Relaxed structures: Fe3Ni2

Biaxial strain was applied to Fe3Ni2 in the (100) plane. Positive strain is tensile. Indices refer to the conventional cell of the ordered crystal (C2/m). On the cubic axes of the simpler crystal in which Fe and Ni aren't told apart, (100) is of the type {211}. The atoms and the rest of the lattice relaxed, so that the only stress is the imposed one.

Fe3Ni2 (C2/m), -2.4% biaxial strain in the (100) plane, spin-polarized, relaxed in PBEsol (VASP):
{"group": "C2/m", "cell": {"a": 11.731, "b": 3.878, "c": 2.365, "beta": 95.03}, "sites": [["Fe", "2b", 0, 0.5, 0], ["Fe", "4i", 0.1002, 0, 0.3653], ["Ni", "4i", 0.1985, 0.5, 0.7635]]}

Fe3Ni2 (C2/m), -1.2% biaxial strain in the (100) plane, spin-polarized, relaxed in PBEsol (VASP):
{"group": "C2/m", "cell": {"a": 11.606, "b": 3.925, "c": 2.392, "beta": 97.22}, "sites": [["Fe", "2b", 0, 0.5, 0], ["Fe", "4i", 0.1004, 0, 0.3815], ["Ni", "4i", 0.1983, 0.5, 0.7727]]}

Fe3Ni2 (C2/m), +1.2% biaxial strain in the (100) plane, spin-polarized, relaxed in PBEsol (VASP) (doubtful: the cells may differ in a second way, such as a distortion that only some of them made, so their differences needn't come from the stated change):
{"group": "C2/m", "cell": {"a": 11.391, "b": 4.021, "c": 2.452, "beta": 102.2}, "sites": [["Fe", "2b", 0, 0.5, 0], ["Fe", "4i", 0.1042, 0, 0.4047], ["Ni", "4i", 0.1956, 0.5, 0.8594]]}

Fe3Ni2 (C2/m), +2.4% biaxial strain in the (100) plane, spin-polarized, relaxed in PBEsol (VASP) (doubtful: the cells may differ in a second way, such as a distortion that only some of them made, so their differences needn't come from the stated change):
{"group": "C2/m", "cell": {"a": 11.277, "b": 4.068, "c": 2.481, "beta": 102.29}, "sites": [["Fe", "2b", 0, 0.5, 0], ["Fe", "4i", 0.1043, 0, 0.802], ["Ni", "4i", 0.1957, 0.5, 0.5313]]}

Fe3Ni2 (C2/m), +2.4% biaxial strain in the (100) plane, other dimensions held, spin-polarized, relaxed in PBEsol (VASP):
{"group": "C2/m", "cell": {"a": 11.49, "b": 4.068, "c": 2.48, "beta": 99.58}, "sites": [["Fe", "2b", 0, 0.5, 0], ["Fe", "4i", 0.1021, 0, 0.4018], ["Ni", "4i", 0.1965, 0.5, 0.8148]]}
